Tetragonal TiAu3Zn2 from first principles

The starting structure is a calculated one from the Alexandria database (agm003430284).

Method
Structure relaxed by r2SCAN in our DFT code. Also run on that structure: the hybrid HSE06 (our DFT code) and PBEsol+SOC (VASP). Relaxed separately: PBEsol (our DFT code).

Computing times, on virtual CPUs of a shared AMD EPYC server
Method | k-points | One run
r2SCAN (our DFT code) | 12×12×4 | 1.7 min on 1 CPU
r2SCAN (VASP) | 12×12×4 | not given
PBEsol (our DFT code) | 12×12×4 | 45 s on 1 CPU
PBEsol+SOC (VASP) | 12×12×4 | not given
SCAN+rVV10 (VASP) | 12×12×4 | not given
r2SCAN+D3(BJ)-ATM (our DFT code) | 12×12×4 | 48 s on 1 CPU
HSE06 (our DFT code) | 11×11×4 | 48 s on 12 CPUs
PBEsol+DMFT (w2dynamics) | 12×12×4 | not given
One run is the wall time to compute the 6-atom cell from scratch, at fixed geometry with those k-points, plus any analysis of its bands, orbitals and charges, which differs between methods. DMFT's k-points and times are for primitive cells, which can have fewer atoms, and one run covers its bands and all the iterations of its loop.

r2SCAN tends to overstate a metal's moments. HSE06 tends to make a metal's bands too wide and its moments too large, so a GGA is often nearer to measurement. The density of states is a broadened average over interpolated bands, and can be 20% or more from the value at the Fermi level itself. Bulk TiAu3Zn2 was computed with parallel spins. At its relaxed geometry under PBEsol, one antiparallel start ends within 15 meV per magnetic atom, so the true order is left open. That test may not hold for r2SCAN, which finds much larger moments.

Structure
The crystal is tetragonal, P4/mmm (No. 123), with a = 3.052 Å, c = 10.371 Å. Its sites are Ti 1a (0, 0, 0); Zn 2g (0, 0, 0.3372); Au 1d (1/2, 1/2, 1/2), 2h (1/2, 1/2, 0.1752).

Properties
Formation energy (eV/atom): r2SCAN gives −0.327, PBEsol gives −0.316
Spin moment per atom (μB): r2SCAN gives 0.17, HSE06 gives 0.22, PBEsol gives 0.11, PBEsol+SOC gives 0.13
Volume per atom (Å³): r2SCAN gives 16.10, PBEsol gives 15.74
Bulk modulus (GPa): PBEsol gives 144
Density of states at E_F (states/eV per atom): r2SCAN gives 0.43, HSE06 gives 0.34, PBEsol gives 0.52, PBEsol+SOC gives 0.52
Highest phonon at Γ (cm⁻¹): PBEsol gives 220

It has no band gap in r2SCAN. It has none in HSE06 either. Dynamical mean-field theory (PBEsol+DMFT in w2dynamics; U = 3.7 eV and J = 0.57 eV on Ti d) describes the paramagnet at 600 K. Such results depend on U and J. The paramagnet is a metal whose quasiparticles are damped, so its mass enhancement is rough. It has a mass enhancement of 1.4 and no large unscreened d moment.

Stability
At 0 K, PBEsol finds no imaginary vibration at the zone centre.